Crystal record: Ni3AgCu2Ge2 (Pmm2)

Ni3AgCu2Ge2 was modelled from Ni3AgCu2Sn2 (Pmm2; itself made from Cu3Sn by substitution) by replacing Sn by Ge.

The geometry is from PBE (VASP, 500 eV cutoff) under symmetry constraints. Values from the machine-learned potential PET-OMat-S follow a separate relaxation.

Computing times, on virtual CPUs of a shared server
Method | k-points | One run
PBE (VASP) | 9×7×9 | 2 min on 4 CPUs
MS2 (VASP) | 9×7×9 | 6.8 min on 8 CPUs
PET-OMat-S | n/a | under 1 s on 1 CPU
One run is the wall time to compute the 8-atom cell from scratch, at fixed geometry with those k-points, plus any analysis of its bands, orbitals and charges, which differs between methods.

The density of states is a broadened average over interpolated bands, and can be 20% or more from the value at the Fermi level itself. The properties listed below are for a state with no moment on Ni.

data_Ni3AgCu2Ge2
_symmetry_space_group_name_H-M 'Pmm2'
_symmetry_Int_Tables_number 25
_cell_length_a 4.116
_cell_length_b 5.495
_cell_length_c 4.611
_cell_angle_alpha 90
_cell_angle_beta 90
_cell_angle_gamma 90
loop_
_atom_site_label
_atom_site_fract_x
_atom_site_fract_y
_atom_site_fract_z
Ni1 0 0.2734 0.1559
Ni2 0 0.5 0.6477
Cu1 0.5 0.2657 0.8281
Ag1 0.5 0 0.3313
Ge1 0.5 0.5 0.3217
Ge2 0 0 0.7312

Formation energy (eV/atom): PBE gives −0.032, PET-OMat-S gives −0.032
Volume per atom (Å³): PBE gives 13.04, PET-OMat-S gives 12.90
Bulk modulus (GPa): PET-OMat-S gives 132
Density of states at E_F (states/eV per atom): PBE gives 0.66

It has no band gap in PBE, and the states at the Fermi level are mainly Ni d.

At 0 K, PET-OMat-S finds it unstable, with imaginary vibration in a supercell of 64 atoms (down to 64i cm⁻¹).